Relaxed structures: AuCuZn2

Biaxial strain was applied to AuCuZn2 in the (001) plane. Positive strain is tensile. Indices refer to the conventional cell of the ordered crystal (Pmmn). The atoms and the rest of the lattice relaxed, so that the only stress is the imposed one.

AuCuZn2 (Pmmn), relaxed in vdW-DF3-opt1 (Quantum ESPRESSO):
{"group": "Pmmn", "origin": 2, "cell": {"a": 4.355, "b": 5.503, "c": 4.657}, "sites": [["Au", "2a", 0.25, 0.25, 0.3302], ["Cu", "2b", 0.25, 0.75, 0.3078], ["Zn", "4e", 0.25, 0.0018, 0.8235]]}

AuCuZn2 (Pmmn), relaxed in HSE06 (our DFT code):
{"group": "Pmmn", "origin": 2, "cell": {"a": 4.438, "b": 5.806, "c": 4.519}, "sites": [["Au", "2a", 0.25, 0.25, 0.2972], ["Cu", "2b", 0.25, 0.75, 0.2976], ["Zn", "4e", 0.25, 0.0004, 0.7951]]}

AuCuZn2 (Pmmn), relaxed in HSEsol (our DFT code):
{"group": "Pmmn", "origin": 2, "cell": {"a": 4.381, "b": 5.721, "c": 4.469}, "sites": [["Au", "2a", 0.25, 0.25, 0.2994], ["Cu", "2b", 0.25, 0.75, 0.2984], ["Zn", "4e", 0.25, 0.0003, 0.7971]]}

AuCuZn2 (Pmmn), -0.8% biaxial strain in the (001) plane, relaxed in r2SCAN (our DFT code):
{"group": "Pmmn", "origin": 2, "cell": {"a": 4.371, "b": 5.531, "c": 4.647}, "sites": [["Au", "2a", 0.25, 0.25, 0.3241], ["Cu", "2b", 0.25, 0.75, 0.3104], ["Zn", "4e", 0.25, 0.0019, 0.8196]]}

AuCuZn2 (Pmmn), -0.8% biaxial strain in the (001) plane, relaxed in PBEsol (our DFT code):
{"group": "Pmmn", "origin": 2, "cell": {"a": 4.348, "b": 5.489, "c": 4.637}, "sites": [["Au", "2a", 0.25, 0.25, 0.3265], ["Cu", "2b", 0.25, 0.75, 0.3123], ["Zn", "4e", 0.25, 0.0019, 0.8217]]}

AuCuZn2 (Pmmn), -0.8% biaxial strain in the (001) plane, relaxed in vdW-DF3-opt1 (Quantum ESPRESSO):
{"group": "Pmmn", "origin": 2, "cell": {"a": 4.323, "b": 5.465, "c": 4.712}, "sites": [["Au", "2a", 0.25, 0.25, 0.3347], ["Cu", "2b", 0.25, 0.75, 0.3079], ["Zn", "4e", 0.25, 0.0029, 0.8268]]}

AuCuZn2 (Pmmn), -0.8% biaxial strain in the (001) plane, relaxed in HSE06 (our DFT code):
{"group": "Pmmn", "origin": 2, "cell": {"a": 4.397, "b": 5.754, "c": 4.562}, "sites": [["Au", "2a", 0.25, 0.25, 0.3031], ["Cu", "2b", 0.25, 0.75, 0.3027], ["Zn", "4e", 0.25, 0.0014, 0.8008]]}

AuCuZn2 (Pmmn), -0.8% biaxial strain in the (001) plane, relaxed in HSEsol (our DFT code):
{"group": "Pmmn", "origin": 2, "cell": {"a": 4.342, "b": 5.662, "c": 4.518}, "sites": [["Au", "2a", 0.25, 0.25, 0.3059], ["Cu", "2b", 0.25, 0.75, 0.304], ["Zn", "4e", 0.25, 0.0016, 0.8035]]}

AuCuZn2 (Pmmn), -1.6% biaxial strain in the (001) plane, relaxed in r2SCAN (our DFT code):
{"group": "Pmmn", "origin": 2, "cell": {"a": 4.336, "b": 5.486, "c": 4.715}, "sites": [["Au", "2a", 0.25, 0.25, 0.3311], ["Cu", "2b", 0.25, 0.75, 0.3114], ["Zn", "4e", 0.25, 0.003, 0.8252]]}

AuCuZn2 (Pmmn), -1.6% biaxial strain in the (001) plane, relaxed in PBEsol (our DFT code):
{"group": "Pmmn", "origin": 2, "cell": {"a": 4.313, "b": 5.445, "c": 4.702}, "sites": [["Au", "2a", 0.25, 0.25, 0.3321], ["Cu", "2b", 0.25, 0.75, 0.3136], ["Zn", "4e", 0.25, 0.003, 0.8265]]}

AuCuZn2 (Pmmn), -1.6% biaxial strain in the (001) plane, relaxed in vdW-DF3-opt1 (Quantum ESPRESSO):
{"group": "Pmmn", "origin": 2, "cell": {"a": 4.288, "b": 5.421, "c": 4.765}, "sites": [["Au", "2a", 0.25, 0.25, 0.3393], ["Cu", "2b", 0.25, 0.75, 0.307], ["Zn", "4e", 0.25, 0.0035, 0.8303]]}

AuCuZn2 (Pmmn), -1.6% biaxial strain in the (001) plane, relaxed in HSE06 (our DFT code):
{"group": "Pmmn", "origin": 2, "cell": {"a": 4.362, "b": 5.708, "c": 4.598}, "sites": [["Au", "2a", 0.25, 0.25, 0.3073], ["Cu", "2b", 0.25, 0.75, 0.3071], ["Zn", "4e", 0.25, 0.0025, 0.8054]]}

AuCuZn2 (Pmmn), -1.6% biaxial strain in the (001) plane, relaxed in HSEsol (our DFT code):
{"group": "Pmmn", "origin": 2, "cell": {"a": 4.307, "b": 5.616, "c": 4.554}, "sites": [["Au", "2a", 0.25, 0.25, 0.3092], ["Cu", "2b", 0.25, 0.75, 0.3075], ["Zn", "4e", 0.25, 0.0026, 0.8074]]}

AuCuZn2 (Pmmn), -2.4% biaxial strain in the (001) plane, relaxed in r2SCAN (our DFT code) (doubtful: two programs disagree under PBEsol):
{"group": "Pmmn", "origin": 2, "cell": {"a": 4.3, "b": 5.442, "c": 4.772}, "sites": [["Au", "2a", 0.25, 0.25, 0.3361], ["Cu", "2b", 0.25, 0.75, 0.3111], ["Zn", "4e", 0.25, 0.0037, 0.829]]}

AuCuZn2 (Pmmn), -2.4% biaxial strain in the (001) plane, relaxed in PBEsol (our DFT code) (doubtful: two programs disagree under PBEsol):
{"group": "Pmmn", "origin": 2, "cell": {"a": 4.278, "b": 5.401, "c": 4.753}, "sites": [["Au", "2a", 0.25, 0.25, 0.3369], ["Cu", "2b", 0.25, 0.75, 0.3128], ["Zn", "4e", 0.25, 0.0035, 0.8299]]}

AuCuZn2 (Pmmn), -2.4% biaxial strain in the (001) plane, relaxed in vdW-DF3-opt1 (Quantum ESPRESSO):
{"group": "Pmmn", "origin": 2, "cell": {"a": 4.253, "b": 5.377, "c": 4.814}, "sites": [["Au", "2a", 0.25, 0.25, 0.3433], ["Cu", "2b", 0.25, 0.75, 0.3056], ["Zn", "4e", 0.25, 0.0038, 0.8329]]}

AuCuZn2 (Pmmn), -2.4% biaxial strain in the (001) plane, relaxed in HSE06 (our DFT code):
{"group": "Pmmn", "origin": 2, "cell": {"a": 4.326, "b": 5.661, "c": 4.644}, "sites": [["Au", "2a", 0.25, 0.25, 0.3118], ["Cu", "2b", 0.25, 0.75, 0.3111], ["Zn", "4e", 0.25, 0.0034, 0.8101]]}

AuCuZn2 (Pmmn), -2.4% biaxial strain in the (001) plane, relaxed in HSEsol (our DFT code):
{"group": "Pmmn", "origin": 2, "cell": {"a": 4.272, "b": 5.57, "c": 4.608}, "sites": [["Au", "2a", 0.25, 0.25, 0.3154], ["Cu", "2b", 0.25, 0.75, 0.3122], ["Zn", "4e", 0.25, 0.0038, 0.8132]]}

AuCuZn2 (Pmmn), -2.4% biaxial strain in the (001) plane, other dimensions held, relaxed in r2SCAN (our DFT code):
{"group": "Pmmn", "origin": 2, "cell": {"a": 4.3, "b": 5.442, "c": 4.588}, "sites": [["Au", "2a", 0.25, 0.25, 0.3269], ["Cu", "2b", 0.25, 0.75, 0.3094], ["Zn", "4e", 0.25, 0.0018, 0.8221]]}

AuCuZn2 (Pmmn), -2.4% biaxial strain in the (001) plane, other dimensions held, relaxed in PBEsol (our DFT code):
{"group": "Pmmn", "origin": 2, "cell": {"a": 4.278, "b": 5.401, "c": 4.573}, "sites": [["Au", "2a", 0.25, 0.25, 0.3291], ["Cu", "2b", 0.25, 0.75, 0.3112], ["Zn", "4e", 0.25, 0.0017, 0.8242]]}

AuCuZn2 (Pmmn), -2.4% biaxial strain in the (001) plane, other dimensions held, relaxed in vdW-DF3-opt1 (Quantum ESPRESSO):
{"group": "Pmmn", "origin": 2, "cell": {"a": 4.253, "b": 5.377, "c": 4.647}, "sites": [["Au", "2a", 0.25, 0.25, 0.3371], ["Cu", "2b", 0.25, 0.75, 0.3076], ["Zn", "4e", 0.25, 0.0026, 0.8295]]}

AuCuZn2 (Pmmn), -2.4% biaxial strain in the (001) plane, other dimensions held, relaxed in HSE06 (our DFT code):
{"group": "Pmmn", "origin": 2, "cell": {"a": 4.326, "b": 5.661, "c": 4.527}, "sites": [["Au", "2a", 0.25, 0.25, 0.3071], ["Cu", "2b", 0.25, 0.75, 0.3037], ["Zn", "4e", 0.25, 0.0018, 0.8047]]}

AuCuZn2 (Pmmn), -2.4% biaxial strain in the (001) plane, other dimensions held, relaxed in HSEsol (our DFT code):
{"group": "Pmmn", "origin": 2, "cell": {"a": 4.272, "b": 5.57, "c": 4.484}, "sites": [["Au", "2a", 0.25, 0.25, 0.3091], ["Cu", "2b", 0.25, 0.75, 0.3044], ["Zn", "4e", 0.25, 0.0019, 0.8067]]}
